Relaxed structures: RbZnP

In RbZnP, every Zn atom was replaced by Cd or Hg. Each began in the structure of RbZnP, and the atoms and the lattice relaxed within its symmetry.

RbZnP (P4/nmm), relaxed in PBEsol (Quantum ESPRESSO):
{"group": "P4/nmm", "origin": 2, "cell": {"a": 4.18, "c": 8.065}, "sites": [["P", "2c", 0.25, 0.25, 0.1701], ["Rb", "2c", 0.25, 0.25, 0.6557], ["Zn", "2a", 0.25, 0.75, 0]]}

RbZnP (P4/nmm), relaxed in LDA (GPAW):
{"group": "P4/nmm", "origin": 2, "cell": {"a": 4.127, "c": 7.877}, "sites": [["P", "2c", 0.25, 0.25, 0.1721], ["Rb", "2c", 0.25, 0.25, 0.6507], ["Zn", "2a", 0.25, 0.75, 0]]}

RbZnP (P4/nmm), relaxed in optPBE-vdW (VASP):
{"group": "P4/nmm", "origin": 2, "cell": {"a": 4.296, "c": 8.1}, "sites": [["P", "2c", 0.25, 0.25, 0.1727], ["Rb", "2c", 0.25, 0.25, 0.6519], ["Zn", "2a", 0.25, 0.75, 0]]}

RbCdP (P4/nmm), relaxed in LDA (GPAW):
{"group": "P4/nmm", "origin": 2, "cell": {"a": 4.392, "c": 7.893}, "sites": [["Cd", "2a", 0.25, 0.75, 0], ["P", "2c", 0.25, 0.25, 0.1937], ["Rb", "2c", 0.25, 0.25, 0.6459]]}

RbCdP (P4/nmm), relaxed in optPBE-vdW (VASP):
{"group": "P4/nmm", "origin": 2, "cell": {"a": 4.573, "c": 8.121}, "sites": [["Cd", "2a", 0.25, 0.75, 0], ["P", "2c", 0.25, 0.25, 0.1946], ["Rb", "2c", 0.25, 0.25, 0.6463]]}

RbHgP (P4/nmm), relaxed in PBEsol (Quantum ESPRESSO):
{"group": "P4/nmm", "origin": 2, "cell": {"a": 4.532, "c": 7.957}, "sites": [["Hg", "2a", 0.25, 0.75, 0], ["P", "2c", 0.25, 0.25, 0.1942], ["Rb", "2c", 0.25, 0.25, 0.6559]]}

RbHgP (P4/nmm), relaxed in LDA (GPAW):
{"group": "P4/nmm", "origin": 2, "cell": {"a": 4.462, "c": 7.85}, "sites": [["Hg", "2a", 0.25, 0.75, 0], ["P", "2c", 0.25, 0.25, 0.1979], ["Rb", "2c", 0.25, 0.25, 0.652]]}

RbHgP (P4/nmm), relaxed in optPBE-vdW (VASP):
{"group": "P4/nmm", "origin": 2, "cell": {"a": 4.679, "c": 8.018}, "sites": [["Hg", "2a", 0.25, 0.75, 0], ["P", "2c", 0.25, 0.25, 0.199], ["Rb", "2c", 0.25, 0.25, 0.6547]]}

RbCdP (P4/nmm), held on the lattice of RbZnP, relaxed in r2SCAN (VASP):
{"group": "P4/nmm", "origin": 2, "cell": {"a": 4.232, "c": 8.132}, "sites": [["Cd", "2a", 0.25, 0.75, 0], ["P", "2c", 0.25, 0.25, 0.1995], ["Rb", "2c", 0.25, 0.25, 0.6348]]}

RbCdP (P4/nmm), held on the lattice of RbZnP, relaxed in PBEsol (Quantum ESPRESSO):
{"group": "P4/nmm", "origin": 2, "cell": {"a": 4.18, "c": 8.063}, "sites": [["Cd", "2a", 0.25, 0.75, 0], ["P", "2c", 0.25, 0.25, 0.2016], ["Rb", "2c", 0.25, 0.25, 0.6367]]}

RbCdP (P4/nmm), held on the lattice of RbZnP, relaxed in LDA (GPAW):
{"group": "P4/nmm", "origin": 2, "cell": {"a": 4.127, "c": 7.878}, "sites": [["Cd", "2a", 0.25, 0.75, 0], ["P", "2c", 0.25, 0.25, 0.2034], ["Rb", "2c", 0.25, 0.25, 0.6335]]}

RbCdP (P4/nmm), held on the lattice of RbZnP, relaxed in optPBE-vdW (VASP):
{"group": "P4/nmm", "origin": 2, "cell": {"a": 4.296, "c": 8.1}, "sites": [["Cd", "2a", 0.25, 0.75, 0], ["P", "2c", 0.25, 0.25, 0.2032], ["Rb", "2c", 0.25, 0.25, 0.6359]]}
